Relaxed structures: CaGeO3

In CaGeO3, one Ge atom in 8 was replaced by Ga or Sn. All runs used one cell of 40 atoms, in which the atoms and the lattice relaxed.

CaGeO3 (Pnma), relaxed in r2SCAN+D3(BJ):
{"group": "Pnma", "cell": {"a": 5.268, "b": 7.426, "c": 5.245}, "sites": [["Ca", "4c", 0.0349, 0.25, 0.5069], ["Ge", "4a", 0, 0, 0], ["O", "4c", 0.0114, 0.75, 0.9323], ["O", "8d", 0.2144, 0.5351, 0.2864]]}

CaGeO3 (Pnma), relaxed in PBEsol0:
{"group": "Pnma", "cell": {"a": 5.238, "b": 7.38, "c": 5.212}, "sites": [["Ca", "4c", 0.0348, 0.25, 0.507], ["Ge", "4a", 0, 0, 0], ["O", "4c", 0.0118, 0.75, 0.9331], ["O", "8d", 0.2148, 0.5348, 0.286]]}

Ga substituting for Ge in CaGeO3 (Pnma), 1 in 8, relaxed in r2SCAN:
{"group": "P-1", "cell": {"a": 7.485, "b": 7.485, "c": 9.151, "alpha": 114.07, "beta": 113.97, "gamma": 90.27}, "sites": [["Ca", "2i", 0.137, 0.6074, 0.7517], ["Ca", "2i", 0.1427, 0.1104, 0.752], ["Ca", "2i", 0.3523, 0.3859, 0.2492], ["Ca", "2i", 0.3591, 0.8973, 0.2489], ["Ga", "1a", 0, 0, 0], ["Ge", "1c", 0, 0.5, 0], ["Ge", "1d", 0.5, 0, 0], ["Ge", "1e", 0.5, 0.5, 0], ["Ge", "2i", 0.2498, 0.7504, 0.5001], ["Ge", "2i", 0.2506, 0.2509, 0.5022], ["O", "2i", 0.0165, 0.726, 0.9678], ["O", "2i", 0.0177, 0.2335, 0.538], ["O", "2i", 0.1033, 0.0937, 0.2587], ["O", "2i", 0.1648, 0.6542, 0.2521], ["O", "2i", 0.1979, 0.4841, 0.4674], ["O", "2i", 0.235, 0.4472, 0.9665], ["O", "2i", 0.2755, 0.0508, 0.0335], ["O", "2i", 0.3041, 0.019, 0.5376], ["O", "2i", 0.3335, 0.8475, 0.748], ["O", "2i", 0.4019, 0.4161, 0.7495], ["O", "2i", 0.4805, 0.7645, 0.0343], ["O", "2i", 0.4851, 0.2694, 0.4675]]}

Ga substituting for Ge in CaGeO3 (Pnma), 1 in 8, relaxed in PBEsol:
{"group": "P-1", "cell": {"a": 7.493, "b": 7.493, "c": 9.153, "alpha": 114.0, "beta": 113.9, "gamma": 90.46}, "sites": [["Ca", "2i", 0.1392, 0.6033, 0.7518], ["Ca", "2i", 0.1465, 0.1083, 0.752], ["Ca", "2i", 0.348, 0.388, 0.249], ["Ca", "2i", 0.3569, 0.9013, 0.2488], ["Ga", "1a", 0, 0, 0], ["Ge", "1c", 0, 0.5, 0], ["Ge", "1d", 0.5, 0, 0], ["Ge", "1e", 0.5, 0.5, 0], ["Ge", "2i", 0.2499, 0.7504, 0.5001], ["Ge", "2i", 0.2506, 0.2509, 0.5022], ["O", "2i", 0.018, 0.7246, 0.9643], ["O", "2i", 0.0194, 0.2327, 0.5417], ["O", "2i", 0.1015, 0.0888, 0.2584], ["O", "2i", 0.1698, 0.6559, 0.2521], ["O", "2i", 0.1932, 0.4819, 0.4635], ["O", "2i", 0.2332, 0.4421, 0.9632], ["O", "2i", 0.2774, 0.0557, 0.0373], ["O", "2i", 0.3087, 0.0212, 0.5415], ["O", "2i", 0.3281, 0.8462, 0.748], ["O", "2i", 0.4034, 0.4214, 0.7495], ["O", "2i", 0.4788, 0.766, 0.0377], ["O", "2i", 0.4834, 0.2704, 0.4637]]}

Ga substituting for Ge in CaGeO3 (Pnma), 1 in 8, relaxed in r2SCAN+D3(BJ):
{"group": "P-1", "cell": {"a": 7.46, "b": 7.461, "c": 9.123, "alpha": 114.07, "beta": 113.97, "gamma": 90.25}, "sites": [["Ca", "2i", 0.137, 0.6076, 0.7518], ["Ca", "2i", 0.1426, 0.1104, 0.752], ["Ca", "2i", 0.3523, 0.3858, 0.2491], ["Ca", "2i", 0.359, 0.8972, 0.2489], ["Ga", "1a", 0, 0, 0], ["Ge", "1c", 0, 0.5, 0], ["Ge", "1d", 0.5, 0, 0], ["Ge", "1e", 0.5, 0.5, 0], ["Ge", "2i", 0.2498, 0.7504, 0.5001], ["Ge", "2i", 0.2507, 0.251, 0.5023], ["O", "2i", 0.0167, 0.7261, 0.9678], ["O", "2i", 0.0177, 0.2333, 0.538], ["O", "2i", 0.103, 0.0939, 0.2586], ["O", "2i", 0.1647, 0.6543, 0.252], ["O", "2i", 0.1978, 0.4841, 0.4675], ["O", "2i", 0.2349, 0.4471, 0.9664], ["O", "2i", 0.2753, 0.0509, 0.0335], ["O", "2i", 0.3042, 0.019, 0.5376], ["O", "2i", 0.3337, 0.8474, 0.748], ["O", "2i", 0.4022, 0.4161, 0.7497], ["O", "2i", 0.4804, 0.7647, 0.0344], ["O", "2i", 0.485, 0.2696, 0.4676]]}

Ga substituting for Ge in CaGeO3 (Pnma), 1 in 8, relaxed in HSE06:
{"group": "P-1", "cell": {"a": 7.48, "b": 7.48, "c": 9.144, "alpha": 114.1, "beta": 113.95, "gamma": 90.24}, "sites": [["Ca", "2i", 0.1359, 0.607, 0.7503], ["Ca", "2i", 0.142, 0.1103, 0.7508], ["Ca", "2i", 0.3531, 0.3865, 0.2505], ["Ca", "2i", 0.3599, 0.8977, 0.2501], ["Ga", "1a", 0, 0, 0], ["Ge", "1c", 0, 0.5, 0], ["Ge", "1d", 0.5, 0, 0], ["Ge", "1e", 0.5, 0.5, 0], ["Ge", "2i", 0.2498, 0.7505, 0.5001], ["Ge", "2i", 0.2506, 0.2509, 0.5023], ["O", "2i", 0.0143, 0.725, 0.9668], ["O", "2i", 0.0178, 0.2342, 0.5382], ["O", "2i", 0.1034, 0.0929, 0.259], ["O", "2i", 0.1651, 0.6544, 0.252], ["O", "2i", 0.1985, 0.484, 0.4674], ["O", "2i", 0.235, 0.4492, 0.966], ["O", "2i", 0.2765, 0.0496, 0.0347], ["O", "2i", 0.3038, 0.0193, 0.5382], ["O", "2i", 0.3327, 0.8479, 0.7481], ["O", "2i", 0.4019, 0.4166, 0.7498], ["O", "2i", 0.483, 0.7647, 0.0348], ["O", "2i", 0.4852, 0.2689, 0.4675]]}

Sn substituting for Ge in CaGeO3 (Pnma), 1 in 8, relaxed in r2SCAN:
{"group": "P-1", "cell": {"a": 7.522, "b": 7.525, "c": 9.187, "alpha": 114.0, "beta": 113.88, "gamma": 90.44}, "sites": [["Ca", "2i", 0.1408, 0.5955, 0.7463], ["Ca", "2i", 0.1524, 0.1127, 0.7482], ["Ca", "2i", 0.3591, 0.3985, 0.2563], ["Ca", "2i", 0.3659, 0.8942, 0.255], ["Ge", "1c", 0, 0.5, 0], ["Ge", "1d", 0.5, 0, 0], ["Ge", "1e", 0.5, 0.5, 0], ["Ge", "2i", 0.2488, 0.7502, 0.5006], ["Ge", "2i", 0.2503, 0.2491, 0.5017], ["O", "2i", 0.0192, 0.2361, 0.5403], ["O", "2i", 0.0215, 0.7181, 0.9593], ["O", "2i", 0.1013, 0.0818, 0.2624], ["O", "2i", 0.1668, 0.6557, 0.2519], ["O", "2i", 0.1981, 0.4808, 0.4648], ["O", "2i", 0.2349, 0.4407, 0.9672], ["O", "2i", 0.2841, 0.0642, 0.0428], ["O", "2i", 0.3043, 0.0192, 0.5402], ["O", "2i", 0.3269, 0.8469, 0.7485], ["O", "2i", 0.4021, 0.4123, 0.7492], ["O", "2i", 0.4742, 0.7648, 0.0338], ["O", "2i", 0.4835, 0.267, 0.465], ["Sn", "1a", 0, 0, 0]]}

Sn substituting for Ge in CaGeO3 (Pnma), 1 in 8, relaxed in PBEsol:
{"group": "P-1", "cell": {"a": 7.532, "b": 7.536, "c": 9.188, "alpha": 113.95, "beta": 113.79, "gamma": 90.67}, "sites": [["Ca", "2i", 0.1426, 0.5924, 0.7465], ["Ca", "2i", 0.156, 0.1113, 0.7484], ["Ca", "2i", 0.3554, 0.4005, 0.2563], ["Ca", "2i", 0.3641, 0.8979, 0.2549], ["Ge", "1c", 0, 0.5, 0], ["Ge", "1d", 0.5, 0, 0], ["Ge", "1e", 0.5, 0.5, 0], ["Ge", "2i", 0.2487, 0.7502, 0.5007], ["Ge", "2i", 0.2503, 0.249, 0.5015], ["O", "2i", 0.0206, 0.2347, 0.5434], ["O", "2i", 0.0222, 0.7167, 0.9558], ["O", "2i", 0.1, 0.0763, 0.2623], ["O", "2i", 0.1712, 0.6569, 0.2519], ["O", "2i", 0.1931, 0.4788, 0.4615], ["O", "2i", 0.2331, 0.4368, 0.9644], ["O", "2i", 0.2861, 0.0683, 0.0467], ["O", "2i", 0.3089, 0.0209, 0.5433], ["O", "2i", 0.3223, 0.8457, 0.7487], ["O", "2i", 0.4034, 0.4167, 0.7492], ["O", "2i", 0.4734, 0.7662, 0.0369], ["O", "2i", 0.4822, 0.2689, 0.462], ["Sn", "1a", 0, 0, 0]]}

Sn substituting for Ge in CaGeO3 (Pnma), 1 in 8, relaxed in r2SCAN+D3(BJ):
{"group": "P-1", "cell": {"a": 7.497, "b": 7.501, "c": 9.159, "alpha": 114.0, "beta": 113.89, "gamma": 90.43}, "sites": [["Ca", "2i", 0.1407, 0.5956, 0.7462], ["Ca", "2i", 0.1524, 0.1127, 0.7483], ["Ca", "2i", 0.359, 0.3984, 0.2563], ["Ca", "2i", 0.3658, 0.8943, 0.2549], ["Ge", "1c", 0, 0.5, 0], ["Ge", "1d", 0.5, 0, 0], ["Ge", "1e", 0.5, 0.5, 0], ["Ge", "2i", 0.2488, 0.7503, 0.5006], ["Ge", "2i", 0.2504, 0.2491, 0.5018], ["O", "2i", 0.0193, 0.236, 0.5403], ["O", "2i", 0.0217, 0.718, 0.959], ["O", "2i", 0.1009, 0.0819, 0.2625], ["O", "2i", 0.1666, 0.656, 0.2519], ["O", "2i", 0.198, 0.4808, 0.4648], ["O", "2i", 0.2348, 0.4404, 0.9672], ["O", "2i", 0.2842, 0.0647, 0.043], ["O", "2i", 0.3046, 0.0192, 0.5403], ["O", "2i", 0.327, 0.8467, 0.7486], ["O", "2i", 0.4023, 0.4122, 0.7493], ["O", "2i", 0.4739, 0.7648, 0.0339], ["O", "2i", 0.4834, 0.2671, 0.4649], ["Sn", "1a", 0, 0, 0]]}

Sn substituting for Ge in CaGeO3 (Pnma), 1 in 8, relaxed in PBEsol0:
{"group": "P-1", "cell": {"a": 7.453, "b": 7.457, "c": 9.103, "alpha": 113.99, "beta": 113.87, "gamma": 90.46}, "sites": [["Ca", "2i", 0.1406, 0.5956, 0.7461], ["Ca", "2i", 0.1525, 0.1129, 0.7482], ["Ca", "2i", 0.3592, 0.3985, 0.2564], ["Ca", "2i", 0.3658, 0.8942, 0.2549], ["Ge", "1c", 0, 0.5, 0], ["Ge", "1d", 0.5, 0, 0], ["Ge", "1e", 0.5, 0.5, 0], ["Ge", "2i", 0.2488, 0.7503, 0.5006], ["Ge", "2i", 0.2505, 0.2491, 0.5019], ["O", "2i", 0.0192, 0.2364, 0.54], ["O", "2i", 0.0217, 0.7182, 0.9593], ["O", "2i", 0.1014, 0.0819, 0.2625], ["O", "2i", 0.1663, 0.6554, 0.2519], ["O", "2i", 0.1988, 0.4812, 0.4653], ["O", "2i", 0.2351, 0.4411, 0.9676], ["O", "2i", 0.284, 0.0643, 0.0429], ["O", "2i", 0.304, 0.019, 0.54], ["O", "2i", 0.3273, 0.8473, 0.7486], ["O", "2i", 0.4017, 0.412, 0.7493], ["O", "2i", 0.4743, 0.7647, 0.0335], ["O", "2i", 0.4837, 0.2669, 0.4655], ["Sn", "1a", 0, 0, 0]]}

Sn substituting for Ge in CaGeO3 (Pnma), 1 in 8, relaxed in HSE06:
{"group": "P-1", "cell": {"a": 7.514, "b": 7.518, "c": 9.178, "alpha": 114.0, "beta": 113.86, "gamma": 90.47}, "sites": [["Ca", "2i", 0.1406, 0.5957, 0.7462], ["Ca", "2i", 0.1522, 0.1129, 0.7481], ["Ca", "2i", 0.3596, 0.3984, 0.2564], ["Ca", "2i", 0.3662, 0.8938, 0.255], ["Ge", "1c", 0, 0.5, 0], ["Ge", "1d", 0.5, 0, 0], ["Ge", "1e", 0.5, 0.5, 0], ["Ge", "2i", 0.2488, 0.7502, 0.5006], ["Ge", "2i", 0.2503, 0.2491, 0.5016], ["O", "2i", 0.0191, 0.2364, 0.54], ["O", "2i", 0.0215, 0.7183, 0.9596], ["O", "2i", 0.1016, 0.0819, 0.2623], ["O", "2i", 0.1667, 0.6552, 0.252], ["O", "2i", 0.1987, 0.481, 0.4652], ["O", "2i", 0.2351, 0.4412, 0.9674], ["O", "2i", 0.2839, 0.0637, 0.0425], ["O", "2i", 0.3038, 0.019, 0.5399], ["O", "2i", 0.3271, 0.8474, 0.7485], ["O", "2i", 0.4015, 0.4122, 0.7491], ["O", "2i", 0.4745, 0.7646, 0.0336], ["O", "2i", 0.4837, 0.2669, 0.4654], ["Sn", "1a", 0, 0, 0]]}
